Relaxed structures: Mg2SnGeAs4

In Mg2SnGeAs4, every Sn atom was replaced by Si or Pb. Each began in the structure of Mg2SnGeAs4, and the atoms and the lattice relaxed within its symmetry.

Mg2SnGeAs4 (I-4), relaxed in HSE06 (our DFT code):
{"group": "I-4", "cell": {"a": 6.026, "c": 11.535}, "sites": [["As", "8g", 0.236, 0.7364, 0.1304], ["Ge", "2c", 0, 0.5, 0.25], ["Mg", "2a", 0, 0, 0], ["Mg", "2d", 0, 0.5, 0.75], ["Sn", "2b", 0, 0, 0.5]]}

Mg2SnGeAs4 (I-4), relaxed in WC (SIESTA):
{"group": "I-4", "cell": {"a": 6.052, "c": 11.597}, "sites": [["As", "8g", 0.2361, 0.7391, 0.1305], ["Ge", "2c", 0, 0.5, 0.25], ["Mg", "2a", 0, 0, 0], ["Mg", "2d", 0, 0.5, 0.75], ["Sn", "2b", 0, 0, 0.5]]}

Mg2SiGeAs4 (I-4), relaxed in HSE06 (our DFT code):
{"group": "I-4", "cell": {"a": 5.943, "c": 10.9}, "sites": [["As", "8g", 0.2185, 0.2441, 0.378], ["Ge", "2c", 0, 0.5, 0.25], ["Mg", "2a", 0, 0, 0], ["Mg", "2d", 0, 0.5, 0.75], ["Si", "2b", 0, 0, 0.5]]}

Mg2SiGeAs4 (I-4), relaxed in WC (SIESTA):
{"group": "I-4", "cell": {"a": 5.987, "c": 10.884}, "sites": [["As", "8g", 0.2201, 0.2435, 0.3786], ["Ge", "2c", 0, 0.5, 0.25], ["Mg", "2a", 0, 0, 0], ["Mg", "2d", 0, 0.5, 0.75], ["Si", "2b", 0, 0, 0.5]]}

Mg2PbGeAs4 (I-4), relaxed in PBEsol (our DFT code):
{"group": "I-4", "cell": {"a": 6.042, "c": 11.726}, "sites": [["As", "8g", 0.2286, 0.744, 0.1338], ["Ge", "2c", 0, 0.5, 0.25], ["Mg", "2a", 0, 0, 0], ["Mg", "2d", 0, 0.5, 0.75], ["Pb", "2b", 0, 0, 0.5]]}

Mg2PbGeAs4 (I-4), relaxed in WC (SIESTA):
{"group": "I-4", "cell": {"a": 6.071, "c": 11.839}, "sites": [["As", "8g", 0.2288, 0.7457, 0.1337], ["Ge", "2c", 0, 0.5, 0.25], ["Mg", "2a", 0, 0, 0], ["Mg", "2d", 0, 0.5, 0.75], ["Pb", "2b", 0, 0, 0.5]]}
